Relaxed structures: MnFe

Films of MnFe with (11-20) faces were cut to different thicknesses. Each has the bulk's composition, and bare surfaces. Indices refer to the conventional cell of the ordered crystal (R-3m). On the cubic axes of the simpler crystal in which Mn and Fe aren't told apart, (11-20) is of the type {110}. The in-plane lattice was held at the bulk's, and all atoms relaxed.

MnFe (R-3m), spin-polarized, relaxed in PBEsol (Quantum ESPRESSO):
{"group": "R-3m", "cell": {"a": 2.425, "c": 11.906}, "sites": [["Fe", "3a", 0, 0, 0], ["Mn", "3b", 0, 0, 0.5]]}

The (11-20) surface of MnFe (R-3m), 6.1 Å film, spin-polarized, relaxed in PBEsol (Quantum ESPRESSO) (doubtful):
10
Lattice="4.2084 -0.0009 0 -1.3966 3.9613 0 0 0 17.8495" pbc="T T F"
Mn 2.104 0 6.465
Fe -0.698 1.981 6.522
Fe 0 0 7.727
Mn 1.406 1.98 7.684
Mn 2.104 0 8.925
Fe -0.698 1.981 8.925
Fe 0 0 10.122
Mn 1.406 1.98 10.165
Fe -0.698 1.981 11.327
Mn 2.104 0 11.384
